KMnAsO4 (Pna21)

The starting structure is that of KNiPO4 (Pna21), with Ni replaced by Mn, and P replaced by As.

VASP relaxed the atoms and the lattice in PBE+U, with PBE PAW potentials (O, K_sv, Mn_pv, As), a 520 eV cutoff, Gaussian smearing of 0.05 eV, U = 3.9 eV on Mn d and 3×2×4 k-points along the computed cell's own vectors. r2SCAN was run once at that geometry, with no U, from the same starting spins. The spins are collinear and spin–orbit coupling is left out, so no moment has an orbital part. An atom's moment is the part within a sphere round it, so the atoms' moments needn't add up to the cell's. In a test, such moments on V to Ni lay typically 0.2 to 0.4 μB from measured ordered moments. In a test, a search of spin orders like the one below ended with antiparallel spins for three in four known antiferromagnets, and with parallel ones for seven in eight ferromagnets.

Computing times, on virtual CPUs of a shared server
Method | k-points | Work | Runs | Total CPU time
PBE+U (VASP) | 3×2×4 | 1 cell of 28 atoms, relaxed | 6 | 3.5 h
r2SCAN (VASP) | 3×2×4 | 1 cell of 28 atoms, fixed geometry | 1 | 67 min
A total includes any relaxation, mostly from another method's geometry, and further runs for band edges, spin states, other properties or references, whose cells and meshes can differ.

The PBE+U formation energy is against the pure elements, each relaxed by the same method but with no U on Mn. It includes the fitted corrections of Wang et al. (2021) that the Materials Project uses: −0.687 eV for each O and −1.668 eV for each Mn. In a test on known compounds, such values lay typically 0.05 eV per atom from measured enthalpies, and over 0.18 in one case of ten. It doesn't show whether the crystal is stable against other compounds.

The crystal is orthorhombic (Pna21). Its 28-atom cell in fractional coordinates:
a, b, c = 8.991, 10.018, 5.355 Å; α, β, γ = 90°, 90°, 90°
O 0.7529 0.2853 0.1554
O 0.2471 0.7147 0.6554
O 0.7471 0.7853 0.6554
O 0.2529 0.2147 0.1554
O 0.4531 0.4281 0.1854
O 0.5469 0.5719 0.6854
O 0.0469 0.9281 0.6854
O 0.9531 0.0719 0.1854
O 0.2709 0.3839 0.743
O 0.7291 0.6161 0.243
O 0.2291 0.8839 0.243
O 0.7709 0.1161 0.743
O 0.6667 0.015 0.2218
O 0.3333 0.985 0.7218
O 0.8333 0.515 0.7218
O 0.1667 0.485 0.2218
K 0.4893 0.1847 0.5007
K 0.5107 0.8153 0.0007
K 0.0107 0.6847 0.0007
K 0.9893 0.3153 0.5007
Mn 0.663 0.4588 0.0076
Mn 0.337 0.5412 0.5076
Mn 0.837 0.9588 0.5076
Mn 0.163 0.0412 0.0076
As 0.7821 0.1233 0.0626
As 0.2179 0.8767 0.5626
As 0.7179 0.6233 0.5626
As 0.2821 0.3767 0.0626

Spin moments in μB, in the same order of atoms:
PBE+U: 0.01 −0.01 −0.01 0.01 0.00 0.00 0.00 0.00 −0.02 0.02 0.02 −0.02 −0.01 0.01 0.01 −0.01 0.00 0.00 0.00 0.00 4.61 −4.61 −4.61 4.61 0.00 0.00 0.00 0.00
r2SCAN: 0.02 −0.02 −0.02 0.02 0.00 0.00 0.00 0.00 −0.03 0.03 0.03 −0.03 −0.02 0.02 0.02 −0.02 0.00 0.00 0.00 0.00 4.52 −4.52 −4.52 4.52 0.00 0.00 0.00 0.00

Net spin moment of the 28-atom cell: PBE+U gives 0.00 μB, r2SCAN gives 0.00 μB
Formation energy: PBE+U gives −2.040 eV/atom
Volume: PBE+U gives 17.23 Å³ per atom

In PBE+U the state given has antiparallel spins that cancel, and a gap at the computed k-points. Its spins started with sizes of 5 μB on Mn. The crystal was first relaxed from a start with parallel spins, and two other patterns of signs were then tried at that geometry. The lower lay 5 meV per atom of Mn below the first state, so it was relaxed in its turn and is the one given. The first had parallel spins, with a net moment of 20.00 μB for this cell. So small a difference leaves the true order open. The relaxation kept the symmetry of the atoms and their starting spins. Any distortions of under 0.02 Å were then averaged out.